Monoclinic TiNbSe4 from first principles

This crystal was built from ZrNbSe4 (P2/m; itself a constructed crystal) by replacing Zr by Ti.

Our DFT code relaxed the cell in r2SCAN+D3(BJ), with our DFT code's soft PAW datasets, plane waves to 500 eV, Gaussian smearing of 0.1 eV. That geometry also served for LDA (VASP). A copy was also relaxed with the hybrid HSE06+D3(BJ) (our DFT code) and rVV10 (our DFT code).

Computing times, on virtual CPUs of a shared AMD EPYC server
Method | k-points | One run
r2SCAN+D3(BJ) (our DFT code) | 6×10×6 | 82 s on 1 CPU
rVV10 (our DFT code) | 6×10×6 | 52 s on 1 CPU
LDA (VASP) | 6×10×6 | not given
r2SCAN (VASP) | 6×10×6 | not given
MS0 (VASP) | 6×10×6 | not given
HSE06+D3(BJ) (our DFT code) | 5×8×5 | 46 s on 4 CPUs
One run is the wall time to compute the 6-atom cell from scratch, at fixed geometry with those k-points, plus any analysis of its bands, orbitals and charges, which differs between methods.

HSE06+D3(BJ) (our DFT code): In tests on layered crystals, this functional made a layer's own lattice about 1% too small, and put the layers about 3% too close. HSE06+D3(BJ) tends to make a metal's bands too wide and its moments too large, so a GGA is often nearer to measurement. The density of states is a broadened average over interpolated bands, and can be 20% or more from the value at the Fermi level itself.

The crystal is monoclinic (P2/m). Its primitive cell in POSCAR format:
TiNbSe4
1.0
6.0816 0 0.0087
0 3.5041 0
-0.0066 0 6.1453
Se Ti Nb
4 1 1
Direct
0.3287 0 0.7389
0.6713 0 0.2611
0.1626 0.5 0.255
0.8374 0.5 0.745
0 0 0
0.5 0.5 0

At 0 K, r2SCAN+D3(BJ) finds no imaginary vibration at the zone centre.

Property | r2SCAN+D3(BJ) | HSE06+D3(BJ) | rVV10 | LDA
Formation energy (eV/atom) | −1.123 | −1.091 | −0.925 | n/a
Volume per atom (Å³) | 21.83 | 19.96 | 22.59 | n/a
Bulk modulus (GPa) | n/a | n/a | 42 | n/a
Density of states at E_F (states/eV per atom) | 0.46 | 0.35 | 0.54 | 0.53
Shear modulus (GPa) | n/a | n/a | 26 | n/a
Highest phonon at Γ (cm⁻¹) | 315 | 342 | 288 | n/a

It has no band gap in r2SCAN+D3(BJ), and the states at the Fermi level are mainly Nb d, Ti d and Se p. It has none in HSE06+D3(BJ) either.

A sample of this composition has been made, with a cell that fits P-3m1 (Hotje et al., 2005).